Relaxed structures: Mg2C3

In Mg2C3, one Mg atom in 16 was replaced by Br, Ta or Re. All runs used one cell of 40 atoms, in which the atoms and the lattice relaxed.

Br substituting for Mg in Mg2C3 (Pnnm), 1 in 16, spin-polarized, relaxed in r2SCAN:
40
Lattice="-5.3025 6.5305 0 -5.2716 -6.5058 0 5.287 -0.0124 7.5466" pbc="T T T"
Br -3.764 -4.15 0
Mg -2.025 -1.626 0
Mg -7.44 -1.192 0
C -9.698 -1.013 0
C -3.997 -0.852 0
C -5.083 -0.096 0
C -6.162 0.658 0
C -1.078 0.727 0
Mg -3.195 1.33 0
C -5.409 6.367 0
C -6.856 -2.453 1.84
Mg -5.884 1.835 1.831
C -3.708 2.463 1.837
C -2.64 3.248 1.836
Mg -4.739 -1.823 1.894
Mg -0.549 1.918 1.943
C -1.477 -2.568 2.016
Mg -4.688 4.537 1.983
C -2.599 -3.201 2.226
C -3.762 -3.835 2.315
Mg -3.196 1.306 3.641
Mg -2.089 5.176 3.707
Mg -2.074 -1.342 3.84
C -4.187 -0.731 3.778
C 1.1 -0.744 3.769
C -5.285 0.009 3.787
C 0.002 -0.003 3.76
C -1.093 0.738 3.771
C -6.38 0.751 3.776
Mg -3.18 -5.212 3.905
C -3.777 2.683 5.232
C -2.615 3.317 5.32
C -1.492 3.95 5.531
Mg -0.534 -4.6 5.604
Mg -4.672 -1.981 5.563
C -2.624 -3.27 5.711
C -1.569 -2.466 5.707
Mg 0.548 -1.835 5.653
Mg -0.597 1.823 5.715
C 1.579 2.451 5.71

Br substituting for Mg in Mg2C3 (Pnnm), 1 in 16, spin-polarized, relaxed in PBEsol:
40
Lattice="-5.3132 6.5506 0 -5.2911 -6.533 0 5.3021 -0.0088 7.435" pbc="T T T"
Br -3.739 -4.161 0
Mg -1.993 -1.534 0
Mg -7.502 -1.134 0
C -9.701 -0.996 0
C -4.029 -0.87 0
C -5.111 -0.102 0
C -6.187 0.667 0
C -1.105 0.711 0
Mg -3.189 1.288 0
C -5.392 6.417 0
C -6.873 -2.479 1.793
Mg -5.9 1.864 1.804
C -3.722 2.475 1.808
C -2.645 3.257 1.798
Mg -4.757 -1.864 1.859
Mg -0.549 1.905 1.866
Mg -4.71 4.55 1.922
C -1.489 -2.572 2
C -2.613 -3.218 2.201
C -3.774 -3.871 2.266
Mg -3.2 1.292 3.588
Mg -2.095 5.198 3.642
C 1.107 -0.751 3.713
C -4.195 -0.742 3.722
C -5.298 -0.001 3.73
C 0.004 -0.01 3.705
C -6.399 0.741 3.722
C -1.097 0.732 3.713
Mg -3.189 -5.25 3.847
Mg -2.084 -1.343 3.793
C -3.785 2.671 5.169
C -2.624 3.324 5.234
C -1.5 3.97 5.435
Mg -4.699 -1.992 5.513
Mg -0.538 -4.637 5.569
C -2.634 -3.285 5.637
C -1.57 -2.487 5.642
Mg 0.545 -1.873 5.576
Mg -0.598 1.855 5.631
C 1.58 2.467 5.627

Ta substituting for Mg in Mg2C3 (Pnnm), 1 in 16, spin-polarized, relaxed in r2SCAN:
40
Lattice="-5.2837 6.4448 0 -5.2662 -6.4306 0 5.2749 -0.0071 7.3759" pbc="T T T"
C -5.067 -6.093 0
Mg -7.36 -1.379 0
Mg -2.088 -1.292 0
C -4.238 -0.773 0
C -9.377 -0.676 0
C -5.337 -0.035 0
C -6.442 0.721 0
C -1.168 0.667 0
Mg -3.178 1.329 0
Ta -8.533 1.358 0
C -3.706 -3.959 1.79
C -2.582 -3.21 1.812
C -1.51 -2.47 1.842
Mg -0.605 1.842 1.763
Mg -4.677 4.596 1.789
C -6.83 -2.478 1.875
Mg -4.742 -1.876 1.862
Mg -5.831 1.847 1.851
C -3.75 2.463 1.86
C -2.658 3.211 1.87
Mg -3.197 -5.105 3.684
Mg -2.076 -1.325 3.691
C 1.089 -0.757 3.683
C -4.186 -0.75 3.693
C -5.276 0.003 3.695
C -0.001 -0.004 3.681
C -1.09 0.749 3.673
C -6.365 0.756 3.703
Mg -3.206 1.333 3.692
Mg -2.085 5.113 3.685
C -2.649 -3.227 5.506
C -1.555 -2.485 5.501
Mg 0.533 -1.883 5.514
Mg -0.556 1.84 5.525
C 1.525 2.456 5.516
C -1.519 3.968 5.534
Mg -0.596 -4.596 5.613
Mg -4.668 -1.842 5.587
C -3.715 2.479 5.586
C -2.591 3.228 5.564

Ta substituting for Mg in Mg2C3 (Pnnm), 1 in 16, spin-polarized, relaxed in PBEsol (doubtful):
40
Lattice="-5.2878 6.435 0 -5.2732 -6.4233 0 5.2805 -0.0058 7.3397" pbc="T T T"
C -5.072 -6.074 0
Mg -7.366 -1.38 0
Mg -2.102 -1.3 0
C -4.239 -0.768 0
C -9.371 -0.651 0
C -5.349 -0.036 0
C -6.464 0.715 0
C -1.168 0.655 0
Mg -3.181 1.326 0
Ta -8.524 1.366 0
C -3.715 -3.96 1.768
C -2.581 -3.218 1.789
C -1.506 -2.469 1.834
Mg -5.836 1.843 1.844
Mg -0.606 1.842 1.753
Mg -4.683 4.591 1.773
C -6.832 -2.476 1.865
Mg -4.748 -1.876 1.857
C -3.759 2.457 1.852
C -2.662 3.208 1.86
Mg -3.201 -5.102 3.661
Mg -2.081 -1.321 3.672
C -4.187 -0.753 3.68
C 1.093 -0.758 3.66
C -5.283 0.001 3.679
C -0.003 -0.004 3.66
C -6.378 0.756 3.689
C -1.097 0.75 3.651
Mg -3.208 1.327 3.679
Mg -2.088 5.108 3.668
C -2.655 -3.222 5.48
C -1.552 -2.482 5.474
Mg 0.532 -1.882 5.482
Mg -0.556 1.837 5.495
C 1.522 2.452 5.487
C -1.514 3.96 5.505
Mg -0.598 -4.587 5.586
Mg -4.676 -1.838 5.567
C -3.722 2.469 5.572
C -2.588 3.212 5.551

Re substituting for Mg in Mg2C3 (Pnnm), 1 in 16, spin-polarized, relaxed in r2SCAN:
40
Lattice="-5.2579 6.4424 0 -5.251 -6.437 0 5.2544 -0.0027 7.3539" pbc="T T T"
C -5.103 -6.108 0
Mg -7.312 -1.361 0
Mg -2.129 -1.292 0
C -4.258 -0.774 0
C -9.351 -0.681 0
C -5.35 0.004 0
C -1.202 0.657 0
C -6.437 0.767 0
Re -8.6 1.265 0
Mg -3.211 1.318 0
C -3.639 -4.014 1.718
Mg -0.568 1.851 1.729
C -2.548 -3.22 1.807
C -1.504 -2.448 1.834
Mg -4.705 -1.889 1.838
Mg -5.832 1.838 1.838
Mg -4.645 4.596 1.808
C -6.797 -2.489 1.861
C -3.743 2.473 1.86
C -2.644 3.21 1.861
C -1.075 0.755 3.647
Mg -3.182 -5.107 3.671
Mg -2.053 -1.321 3.69
C -4.157 -0.754 3.672
C 1.098 -0.756 3.682
C -5.244 0.002 3.685
C 0.01 -0.001 3.668
C -6.329 0.758 3.707
Mg -3.186 1.333 3.683
Mg -2.056 5.119 3.663
C -2.64 -3.229 5.493
C -1.542 -2.492 5.493
Mg 0.549 -1.891 5.516
Mg -4.642 -1.844 5.546
Mg -0.577 1.835 5.516
C 1.512 2.471 5.494
C -2.552 3.22 5.547
C -1.507 3.991 5.52
Mg -0.565 -4.588 5.625
C -3.642 2.425 5.636

Re substituting for Mg in Mg2C3 (Pnnm), 1 in 16, spin-polarized, relaxed in PBEsol (doubtful):
40
Lattice="-5.238 6.4622 0 -5.2317 -6.4572 0 5.2349 -0.0025 7.3173" pbc="T T T"
C -5.058 -6.158 0
Mg -7.28 -1.399 0
Mg -2.116 -1.286 0
C -4.243 -0.756 0
C -9.295 -0.703 0
C -5.362 -0.001 0
C -6.47 0.746 0
C -1.157 0.681 0
Re -8.534 1.26 0
Mg -3.199 1.319 0
C -3.628 -4.033 1.677
Mg -0.565 1.867 1.744
C -2.55 -3.217 1.779
C -1.496 -2.442 1.82
Mg -4.68 -1.887 1.829
Mg -5.827 1.853 1.818
Mg -4.624 4.599 1.798
C -6.764 -2.501 1.86
C -3.733 2.468 1.853
C -2.632 3.213 1.857
Mg -3.178 -5.125 3.637
C -1.077 0.768 3.639
Mg -2.043 5.144 3.649
Mg -2.04 -1.316 3.668
C -4.14 -0.758 3.66
C 1.095 -0.761 3.658
C -5.226 0.006 3.663
C 0.009 0.004 3.654
C -6.312 0.771 3.679
Mg -3.181 1.335 3.681
C -2.629 -3.247 5.46
C -1.529 -2.503 5.457
Mg -4.621 -1.861 5.519
Mg 0.555 -1.889 5.489
Mg -0.592 1.851 5.499
C 1.502 2.465 5.464
C -2.553 3.243 5.538
C -1.499 4.017 5.497
Mg -0.562 -4.592 5.574
C -3.631 2.427 5.641
